Relaxed structures: ZrTeSe4

In ZrTeSe4, one Zr atom in 4 was replaced by Sc, V or Hf. All runs used one cell of 24 atoms, in which the atoms and the lattice relaxed.

ZrTeSe4 (P2/m), relaxed in r2SCAN+D3(BJ) (VASP):
{"group": "P2/m", "cell": {"a": 6.13, "b": 3.856, "c": 6.811, "beta": 90.52}, "sites": [["Se", "2m", 0.2593, 0, 0.3225], ["Se", "2n", 0.2535, 0.5, 0.8403], ["Te", "1f", 0, 0.5, 0.5], ["Zr", "1a", 0, 0, 0]]}

ZrTeSe4 (P2/m), relaxed in rev-vdW-DF2 (VASP):
{"group": "P2/m", "cell": {"a": 6.068, "b": 3.86, "c": 6.832, "beta": 90.55}, "sites": [["Se", "2m", 0.2662, 0, 0.3202], ["Se", "2n", 0.2601, 0.5, 0.8423], ["Te", "1f", 0, 0.5, 0.5], ["Zr", "1a", 0, 0, 0]]}

ZrTeSe4 (P2/m), relaxed in r2SCAN+rVV10 (VASP):
{"group": "P2/m", "cell": {"a": 6.149, "b": 3.862, "c": 6.82, "beta": 90.52}, "sites": [["Se", "2m", 0.259, 0, 0.3224], ["Se", "2n", 0.2532, 0.5, 0.8404], ["Te", "1f", 0, 0.5, 0.5], ["Zr", "1a", 0, 0, 0]]}

ZrTeSe4 (P2/m), relaxed in SCAN+rVV10 (VASP):
{"group": "P2/m", "cell": {"a": 6.17, "b": 3.862, "c": 6.807, "beta": 90.35}, "sites": [["Se", "2m", 0.2587, 0, 0.3216], ["Se", "2n", 0.2528, 0.5, 0.8406], ["Te", "1f", 0, 0.5, 0.5], ["Zr", "1a", 0, 0, 0]]}

Sc substituting for Zr in ZrTeSe4 (P2/m), 1 in 4, relaxed in r2SCAN+D3(BJ) (VASP):
{"group": "C2/m", "cell": {"a": 12.188, "b": 15.332, "c": 9.111, "beta": 131.72}, "sites": [["Sc", "2a", 0, 0, 0], ["Se", "4i", 0.0301, 0, 0.3229], ["Se", "4i", 0.0316, 0.5, 0.3236], ["Se", "8j", 0.0282, 0.2491, 0.3196], ["Se", "8j", 0.2079, 0.3756, 0.1603], ["Se", "8j", 0.2093, 0.1261, 0.1637], ["Te", "8j", 0.2457, 0.1243, 0.4918], ["Zr", "2b", 0, 0.5, 0], ["Zr", "4g", 0, 0.2511, 0]]}

Sc substituting for Zr in ZrTeSe4 (P2/m), 1 in 4, relaxed in rev-vdW-DF2 (VASP):
{"group": "C2/m", "cell": {"a": 11.897, "b": 15.443, "c": 9.031, "beta": 130.63}, "sites": [["Sc", "2a", 0, 0, 0], ["Se", "4i", 0.0247, 0, 0.3202], ["Se", "4i", 0.0264, 0.5, 0.3219], ["Se", "8j", 0.0232, 0.2495, 0.318], ["Se", "8j", 0.2102, 0.3758, 0.1569], ["Se", "8j", 0.2108, 0.1262, 0.1578], ["Te", "8j", 0.246, 0.1243, 0.4912], ["Zr", "2b", 0, 0.5, 0], ["Zr", "4g", 0, 0.2516, 0]]}

V substituting for Zr in ZrTeSe4 (P2/m), 1 in 4, spin-polarized, relaxed in r2SCAN+D3(BJ) (VASP):
{"group": "C2/m", "cell": {"a": 12.204, "b": 15.23, "c": 9.068, "beta": 131.64}, "sites": [["Se", "4i", 0.0279, 0, 0.3061], ["Se", "4i", 0.0317, 0.5, 0.3242], ["Se", "8j", 0.0292, 0.2496, 0.3215], ["Se", "8j", 0.1992, 0.1179, 0.1523], ["Se", "8j", 0.2081, 0.3743, 0.1607], ["Te", "8j", 0.2462, 0.1242, 0.4936], ["V", "2a", 0, 0, 0], ["Zr", "2b", 0, 0.5, 0], ["Zr", "4g", 0, 0.2486, 0]]}

V substituting for Zr in ZrTeSe4 (P2/m), 1 in 4, spin-polarized, relaxed in rev-vdW-DF2 (VASP):
{"group": "C2/m", "cell": {"a": 12.047, "b": 15.244, "c": 9.031, "beta": 131.06}, "sites": [["Se", "4i", 0.0227, 0, 0.3003], ["Se", "4i", 0.0256, 0.5, 0.3204], ["Se", "8j", 0.0248, 0.2499, 0.3198], ["Se", "8j", 0.2011, 0.1169, 0.1498], ["Se", "8j", 0.2103, 0.374, 0.158], ["Te", "8j", 0.2477, 0.1244, 0.4967], ["V", "2a", 0, 0, 0], ["Zr", "2b", 0, 0.5, 0], ["Zr", "4g", 0, 0.2469, 0]]}

Hf substituting for Zr in ZrTeSe4 (P2/m), 1 in 4, relaxed in r2SCAN+D3(BJ) (VASP):
{"group": "C2/m", "cell": {"a": 12.273, "b": 15.397, "c": 9.116, "beta": 131.73}, "sites": [["Hf", "2a", 0, 0, 0], ["Se", "4i", 0.0302, 0, 0.3185], ["Se", "4i", 0.0318, 0.5, 0.3229], ["Se", "8j", 0.0318, 0.2502, 0.3228], ["Se", "8j", 0.2049, 0.1236, 0.1576], ["Se", "8j", 0.2066, 0.3749, 0.1599], ["Te", "8j", 0.2497, 0.1249, 0.4991], ["Zr", "2b", 0, 0.5, 0], ["Zr", "4g", 0, 0.2501, 0]]}

Hf substituting for Zr in ZrTeSe4 (P2/m), 1 in 4, relaxed in rev-vdW-DF2 (VASP):
{"group": "C2/m", "cell": {"a": 12.153, "b": 15.419, "c": 9.091, "beta": 131.33}, "sites": [["Hf", "2a", 0, 0, 0], ["Se", "4i", 0.0261, 0, 0.3171], ["Se", "4i", 0.0272, 0.5, 0.3206], ["Se", "8j", 0.0273, 0.2501, 0.3205], ["Se", "8j", 0.2073, 0.1238, 0.1559], ["Se", "8j", 0.2088, 0.3749, 0.1578], ["Te", "8j", 0.2499, 0.1249, 0.4993], ["Zr", "2b", 0, 0.5, 0], ["Zr", "4g", 0, 0.2503, 0]]}

Hf substituting for Zr in ZrTeSe4 (P2/m), 1 in 4, relaxed in r2SCAN+rVV10 (VASP):
{"group": "C2/m", "cell": {"a": 12.311, "b": 15.422, "c": 9.136, "beta": 131.79}, "sites": [["Hf", "2a", 0, 0, 0], ["Se", "4i", 0.0303, 0, 0.3184], ["Se", "4i", 0.0319, 0.5, 0.3228], ["Se", "8j", 0.0318, 0.2502, 0.3227], ["Se", "8j", 0.2047, 0.1236, 0.1575], ["Se", "8j", 0.2064, 0.3749, 0.1598], ["Te", "8j", 0.2497, 0.1249, 0.4991], ["Zr", "2b", 0, 0.5, 0], ["Zr", "4g", 0, 0.2502, 0]]}

Hf substituting for Zr in ZrTeSe4 (P2/m), 1 in 4, relaxed in SCAN+rVV10 (VASP):
{"group": "C2/m", "cell": {"a": 12.345, "b": 15.415, "c": 9.146, "beta": 131.99}, "sites": [["Hf", "2a", 0, 0, 0], ["Se", "4i", 0.0301, 0, 0.3174], ["Se", "4i", 0.0315, 0.5, 0.3221], ["Se", "8j", 0.0316, 0.2502, 0.3221], ["Se", "8j", 0.2041, 0.1234, 0.1567], ["Se", "8j", 0.2062, 0.3748, 0.1597], ["Te", "8j", 0.2498, 0.1249, 0.499], ["Zr", "2b", 0, 0.5, 0], ["Zr", "4g", 0, 0.25, 0]]}
